Relaxed structures: Ga7N2P2As3

In Ga7N2P2As3, every Ga atom was replaced by B or Al. Each began in the structure of Ga7N2P2As3, and the atoms and the lattice relaxed within its symmetry.

Ga7N2P2As3 (Cm), relaxed in HSE06:
{"group": "Cm", "cell": {"a": 12.311, "b": 3.748, "c": 11.156, "beta": 94.94}, "sites": [["As", "2a", 0.1744, 0, 0.9783], ["As", "2a", 0.3274, 0, 0.5116], ["As", "2a", 0.4579, 0, 0.1361], ["Ga", "2a", 0.0942, 0.5, 0.3091], ["Ga", "2a", 0.1312, 0, 0.5402], ["Ga", "2a", 0.2089, 0.5, 0.8525], ["Ga", "2a", 0.2689, 0, 0.1825], ["Ga", "2a", 0.3801, 0.5, 0.3947], ["Ga", "2a", 0.4282, 0, 0.707], ["Ga", "2a", 0.4849, 0.5, 0.0088], ["N", "2a", 0.047, 0, 0.3824], ["N", "2a", 0.2481, 0.5, 0.2648], ["P", "2a", 0.108, 0.5, 0.6625], ["P", "2a", 0.3908, 0.5, 0.8194]]}

Ga7N2P2As3 (Cm), relaxed in PBEsol:
{"group": "Cm", "cell": {"a": 12.271, "b": 3.739, "c": 11.114, "beta": 94.89}, "sites": [["As", "2a", 0.1745, 0, 0.9784], ["As", "2a", 0.3273, 0, 0.5115], ["As", "2a", 0.458, 0, 0.1364], ["Ga", "2a", 0.0943, 0.5, 0.3095], ["Ga", "2a", 0.1312, 0, 0.5404], ["Ga", "2a", 0.2086, 0.5, 0.8522], ["Ga", "2a", 0.2688, 0, 0.1829], ["Ga", "2a", 0.3805, 0.5, 0.3945], ["Ga", "2a", 0.4281, 0, 0.7071], ["Ga", "2a", 0.4845, 0.5, 0.0088], ["N", "2a", 0.047, 0, 0.3819], ["N", "2a", 0.2485, 0.5, 0.2649], ["P", "2a", 0.108, 0.5, 0.6624], ["P", "2a", 0.3907, 0.5, 0.8194]]}

Ga7N2P2As3 (Cm), relaxed in r2SCAN:
{"group": "Cm", "cell": {"a": 12.297, "b": 3.746, "c": 11.131, "beta": 94.93}, "sites": [["As", "2a", 0.1744, 0, 0.9779], ["As", "2a", 0.3274, 0, 0.512], ["As", "2a", 0.458, 0, 0.1356], ["Ga", "2a", 0.0939, 0.5, 0.3088], ["Ga", "2a", 0.1314, 0, 0.5407], ["Ga", "2a", 0.209, 0.5, 0.8523], ["Ga", "2a", 0.2691, 0, 0.1818], ["Ga", "2a", 0.3798, 0.5, 0.3955], ["Ga", "2a", 0.4283, 0, 0.7073], ["Ga", "2a", 0.4851, 0.5, 0.0087], ["N", "2a", 0.0468, 0, 0.3826], ["N", "2a", 0.2482, 0.5, 0.2647], ["P", "2a", 0.1079, 0.5, 0.6626], ["P", "2a", 0.3909, 0.5, 0.8195]]}

Ga7N2P2As3 (Cm), relaxed in r2SCAN+rVV10:
{"group": "Cm", "cell": {"a": 12.26, "b": 3.735, "c": 11.093, "beta": 94.89}, "sites": [["As", "2a", 0.1743, 0, 0.9782], ["As", "2a", 0.3276, 0, 0.5117], ["As", "2a", 0.4577, 0, 0.136], ["Ga", "2a", 0.0939, 0.5, 0.309], ["Ga", "2a", 0.1316, 0, 0.5405], ["Ga", "2a", 0.2088, 0.5, 0.8525], ["Ga", "2a", 0.2687, 0, 0.1821], ["Ga", "2a", 0.3802, 0.5, 0.395], ["Ga", "2a", 0.4282, 0, 0.7072], ["Ga", "2a", 0.4848, 0.5, 0.0089], ["N", "2a", 0.047, 0, 0.3822], ["N", "2a", 0.2482, 0.5, 0.2646], ["P", "2a", 0.1081, 0.5, 0.6626], ["P", "2a", 0.3908, 0.5, 0.8195]]}

B7N2P2As3 (Cm), unstable to distortion according to a learned potential, relaxed in PBEsol:
{"group": "Cm", "cell": {"a": 10.225, "b": 3.121, "c": 9.333, "beta": 95.38}, "sites": [["As", "2a", 0.1756, 0, 0.973], ["As", "2a", 0.3265, 0, 0.5184], ["As", "2a", 0.4618, 0, 0.1293], ["B", "2a", 0.0961, 0.5, 0.307], ["B", "2a", 0.1265, 0, 0.5402], ["B", "2a", 0.2111, 0.5, 0.8473], ["B", "2a", 0.2732, 0, 0.1807], ["B", "2a", 0.3753, 0.5, 0.3995], ["B", "2a", 0.4285, 0, 0.7135], ["B", "2a", 0.4863, 0.5, 0.0042], ["N", "2a", 0.0456, 0, 0.3864], ["N", "2a", 0.2492, 0.5, 0.2679], ["P", "2a", 0.1037, 0.5, 0.6626], ["P", "2a", 0.3907, 0.5, 0.8199]]}

B7N2P2As3 (Cm), unstable to distortion according to a learned potential, relaxed in r2SCAN:
{"group": "Cm", "cell": {"a": 10.276, "b": 3.138, "c": 9.354, "beta": 95.4}, "sites": [["As", "2a", 0.1754, 0, 0.9723], ["As", "2a", 0.3263, 0, 0.5189], ["As", "2a", 0.4621, 0, 0.1286], ["B", "2a", 0.0961, 0.5, 0.3059], ["B", "2a", 0.1267, 0, 0.5412], ["B", "2a", 0.2116, 0.5, 0.8476], ["B", "2a", 0.274, 0, 0.1786], ["B", "2a", 0.3734, 0.5, 0.4011], ["B", "2a", 0.4286, 0, 0.7137], ["B", "2a", 0.4868, 0.5, 0.0041], ["N", "2a", 0.0461, 0, 0.3873], ["N", "2a", 0.249, 0.5, 0.2675], ["P", "2a", 0.1034, 0.5, 0.6631], ["P", "2a", 0.3906, 0.5, 0.82]]}

B7N2P2As3 (Cm), unstable to distortion according to a learned potential, relaxed in r2SCAN+rVV10:
{"group": "Cm", "cell": {"a": 10.259, "b": 3.133, "c": 9.341, "beta": 95.38}, "sites": [["As", "2a", 0.1754, 0, 0.9724], ["As", "2a", 0.3264, 0, 0.5188], ["As", "2a", 0.462, 0, 0.1287], ["B", "2a", 0.096, 0.5, 0.306], ["B", "2a", 0.1268, 0, 0.5411], ["B", "2a", 0.2115, 0.5, 0.8476], ["B", "2a", 0.2738, 0, 0.1789], ["B", "2a", 0.3738, 0.5, 0.4009], ["B", "2a", 0.4286, 0, 0.7137], ["B", "2a", 0.4867, 0.5, 0.0042], ["N", "2a", 0.046, 0, 0.3871], ["N", "2a", 0.249, 0.5, 0.2675], ["P", "2a", 0.1035, 0.5, 0.6631], ["P", "2a", 0.3906, 0.5, 0.82]]}

Al7N2P2As3 (Cm), relaxed in PBEsol:
{"group": "Cm", "cell": {"a": 12.202, "b": 3.713, "c": 10.975, "beta": 93.93}, "sites": [["Al", "2a", 0.0951, 0.5, 0.3143], ["Al", "2a", 0.1343, 0, 0.5337], ["Al", "2a", 0.2071, 0.5, 0.8548], ["Al", "2a", 0.2609, 0, 0.1939], ["Al", "2a", 0.3849, 0.5, 0.3789], ["Al", "2a", 0.4293, 0, 0.702], ["Al", "2a", 0.4811, 0.5, 0.0135], ["As", "2a", 0.1734, 0, 0.9852], ["As", "2a", 0.332, 0, 0.5028], ["As", "2a", 0.4525, 0, 0.1465], ["N", "2a", 0.052, 0, 0.3795], ["N", "2a", 0.2439, 0.5, 0.2656], ["P", "2a", 0.1124, 0.5, 0.6596], ["P", "2a", 0.3912, 0.5, 0.8195]]}

Al7N2P2As3 (Cm), relaxed in r2SCAN:
{"group": "Cm", "cell": {"a": 12.209, "b": 3.713, "c": 11.029, "beta": 94.27}, "sites": [["Al", "2a", 0.0948, 0.5, 0.3128], ["Al", "2a", 0.1333, 0, 0.5345], ["Al", "2a", 0.2078, 0.5, 0.8544], ["Al", "2a", 0.2628, 0, 0.191], ["Al", "2a", 0.3831, 0.5, 0.3829], ["Al", "2a", 0.4293, 0, 0.703], ["Al", "2a", 0.4825, 0.5, 0.0128], ["As", "2a", 0.1738, 0, 0.9836], ["As", "2a", 0.331, 0, 0.505], ["As", "2a", 0.4537, 0, 0.1439], ["N", "2a", 0.0507, 0, 0.381], ["N", "2a", 0.2443, 0.5, 0.2654], ["P", "2a", 0.1115, 0.5, 0.66], ["P", "2a", 0.3915, 0.5, 0.8196]]}

Al7N2P2As3 (Cm), relaxed in r2SCAN+rVV10:
{"group": "Cm", "cell": {"a": 12.188, "b": 3.707, "c": 11.003, "beta": 94.21}, "sites": [["Al", "2a", 0.0948, 0.5, 0.313], ["Al", "2a", 0.1336, 0, 0.5343], ["Al", "2a", 0.2076, 0.5, 0.8546], ["Al", "2a", 0.2623, 0, 0.1914], ["Al", "2a", 0.3835, 0.5, 0.3821], ["Al", "2a", 0.4292, 0, 0.7028], ["Al", "2a", 0.4822, 0.5, 0.013], ["As", "2a", 0.1737, 0, 0.9839], ["As", "2a", 0.3313, 0, 0.5047], ["As", "2a", 0.4534, 0, 0.1445], ["N", "2a", 0.051, 0, 0.3807], ["N", "2a", 0.2442, 0.5, 0.2654], ["P", "2a", 0.1118, 0.5, 0.66], ["P", "2a", 0.3915, 0.5, 0.8196]]}

Al7N2P2As3 (Cm), held on the lattice of Ga7N2P2As3, relaxed in HSE06:
{"group": "Cm", "cell": {"a": 12.311, "b": 3.748, "c": 11.156, "beta": 94.94}, "sites": [["Al", "2a", 0.0958, 0.5, 0.3127], ["Al", "2a", 0.1319, 0, 0.5347], ["Al", "2a", 0.2082, 0.5, 0.8542], ["Al", "2a", 0.264, 0, 0.1909], ["Al", "2a", 0.3828, 0.5, 0.3844], ["Al", "2a", 0.429, 0, 0.7035], ["Al", "2a", 0.4831, 0.5, 0.0124], ["As", "2a", 0.1741, 0, 0.9828], ["As", "2a", 0.33, 0, 0.5051], ["As", "2a", 0.4546, 0, 0.1429], ["N", "2a", 0.0499, 0, 0.3816], ["N", "2a", 0.245, 0.5, 0.2658], ["P", "2a", 0.1104, 0.5, 0.6599], ["P", "2a", 0.3912, 0.5, 0.8192]]}

Al7N2P2As3 (Cm), held on the lattice of Ga7N2P2As3, relaxed in PBEsol:
{"group": "Cm", "cell": {"a": 12.271, "b": 3.739, "c": 11.114, "beta": 94.89}, "sites": [["Al", "2a", 0.0958, 0.5, 0.3137], ["Al", "2a", 0.1328, 0, 0.5345], ["Al", "2a", 0.2077, 0.5, 0.8547], ["Al", "2a", 0.2627, 0, 0.1924], ["Al", "2a", 0.3838, 0.5, 0.382], ["Al", "2a", 0.429, 0, 0.7029], ["Al", "2a", 0.4823, 0.5, 0.013], ["As", "2a", 0.174, 0, 0.9838], ["As", "2a", 0.3306, 0, 0.5038], ["As", "2a", 0.4537, 0, 0.1444], ["N", "2a", 0.0506, 0, 0.3804], ["N", "2a", 0.2447, 0.5, 0.2656], ["P", "2a", 0.1112, 0.5, 0.6597], ["P", "2a", 0.3912, 0.5, 0.8191]]}

Al7N2P2As3 (Cm), held on the lattice of Ga7N2P2As3, relaxed in r2SCAN:
{"group": "Cm", "cell": {"a": 12.297, "b": 3.746, "c": 11.131, "beta": 94.93}, "sites": [["Al", "2a", 0.0953, 0.5, 0.3123], ["Al", "2a", 0.1323, 0, 0.535], ["Al", "2a", 0.2083, 0.5, 0.8543], ["Al", "2a", 0.2641, 0, 0.19], ["Al", "2a", 0.3823, 0.5, 0.3852], ["Al", "2a", 0.4292, 0, 0.7037], ["Al", "2a", 0.4834, 0.5, 0.0124], ["As", "2a", 0.1741, 0, 0.9825], ["As", "2a", 0.33, 0, 0.5057], ["As", "2a", 0.4545, 0, 0.1423], ["N", "2a", 0.0497, 0, 0.3817], ["N", "2a", 0.2449, 0.5, 0.2656], ["P", "2a", 0.1106, 0.5, 0.66], ["P", "2a", 0.3913, 0.5, 0.8193]]}

Al7N2P2As3 (Cm), held on the lattice of Ga7N2P2As3, relaxed in r2SCAN+rVV10:
{"group": "Cm", "cell": {"a": 12.26, "b": 3.735, "c": 11.093, "beta": 94.89}, "sites": [["Al", "2a", 0.0953, 0.5, 0.3125], ["Al", "2a", 0.1327, 0, 0.5349], ["Al", "2a", 0.2081, 0.5, 0.8545], ["Al", "2a", 0.2636, 0, 0.1905], ["Al", "2a", 0.3828, 0.5, 0.3843], ["Al", "2a", 0.4292, 0, 0.7035], ["Al", "2a", 0.483, 0.5, 0.0127], ["As", "2a", 0.1739, 0, 0.9829], ["As", "2a", 0.3303, 0, 0.5052], ["As", "2a", 0.4541, 0, 0.1429], ["N", "2a", 0.05, 0, 0.3813], ["N", "2a", 0.2448, 0.5, 0.2655], ["P", "2a", 0.1109, 0.5, 0.66], ["P", "2a", 0.3913, 0.5, 0.8193]]}
